Relaxed structures: Mg6Rh2Pt

In Mg6Rh2Pt, every Mg atom was replaced by Cd or In. Each began in the structure of Mg6Rh2Pt, and the atoms and the lattice relaxed within its symmetry.

Mg6Rh2Pt (P-3m1), relaxed in SOGGA11 (VASP):
{"group": "P-3m1", "cell": {"a": 4.572, "c": 8.757}, "sites": [["Mg", "2c", 0, 0, 0.2915], ["Mg", "2d", "1/3", "2/3", 0.0867], ["Mg", "2d", "1/3", "2/3", 0.4337], ["Pt", "1a", 0, 0, 0], ["Rh", "2d", "1/3", "2/3", 0.7484]]}

Cd6Rh2Pt (P-3m1), relaxed in PBEsol (VASP):
{"group": "P-3m1", "cell": {"a": 4.59, "c": 8.59}, "sites": [["Cd", "2c", 0, 0, 0.3145], ["Cd", "2d", "1/3", "2/3", 0.0991], ["Cd", "2d", "1/3", "2/3", 0.4361], ["Pt", "1a", 0, 0, 0], ["Rh", "2d", "1/3", "2/3", 0.7703]]}

Cd6Rh2Pt (P-3m1), relaxed in SOGGA11 (VASP):
{"group": "P-3m1", "cell": {"a": 4.705, "c": 8.886}, "sites": [["Cd", "2c", 0, 0, 0.3058], ["Cd", "2d", "1/3", "2/3", 0.0933], ["Cd", "2d", "1/3", "2/3", 0.4351], ["Pt", "1a", 0, 0, 0], ["Rh", "2d", "1/3", "2/3", 0.7637]]}

In6Rh2Pt (P-3m1), unstable to distortion according to a learned potential, relaxed in PBEsol (VASP):
{"group": "P-3m1", "cell": {"a": 4.458, "c": 10.891}, "sites": [["In", "2c", 0, 0, 0.2561], ["In", "2d", "1/3", "2/3", 0.0921], ["In", "2d", "1/3", "2/3", 0.4199], ["Pt", "1a", 0, 0, 0], ["Rh", "2d", "1/3", "2/3", 0.6657]]}

In6Rh2Pt (P-3m1), unstable to distortion according to a learned potential, relaxed in SOGGA11 (VASP):
{"group": "P-3m1", "cell": {"a": 4.532, "c": 11.162}, "sites": [["In", "2c", 0, 0, 0.2541], ["In", "2d", "1/3", "2/3", 0.0867], ["In", "2d", "1/3", "2/3", 0.4209], ["Pt", "1a", 0, 0, 0], ["Rh", "2d", "1/3", "2/3", 0.6646]]}

In6Rh2Pt (P-3m1), held on the lattice of Mg6Rh2Pt, relaxed in r2SCAN (VASP):
{"group": "P-3m1", "cell": {"a": 4.506, "c": 8.493}, "sites": [["In", "2c", 0, 0, 0.3073], ["In", "2d", "1/3", "2/3", 0.0885], ["In", "2d", "1/3", "2/3", 0.4292], ["Pt", "1a", 0, 0, 0], ["Rh", "2d", "1/3", "2/3", 0.7431]]}

In6Rh2Pt (P-3m1), held on the lattice of Mg6Rh2Pt, relaxed in PBEsol (VASP):
{"group": "P-3m1", "cell": {"a": 4.502, "c": 8.477}, "sites": [["In", "2c", 0, 0, 0.3079], ["In", "2d", "1/3", "2/3", 0.0886], ["In", "2d", "1/3", "2/3", 0.4299], ["Pt", "1a", 0, 0, 0], ["Rh", "2d", "1/3", "2/3", 0.7458]]}

In6Rh2Pt (P-3m1), held on the lattice of Mg6Rh2Pt, relaxed in SOGGA11 (VASP):
{"group": "P-3m1", "cell": {"a": 4.572, "c": 8.757}, "sites": [["In", "2c", 0, 0, 0.299], ["In", "2d", "1/3", "2/3", 0.0859], ["In", "2d", "1/3", "2/3", 0.4264], ["Pt", "1a", 0, 0, 0], ["Rh", "2d", "1/3", "2/3", 0.7312]]}
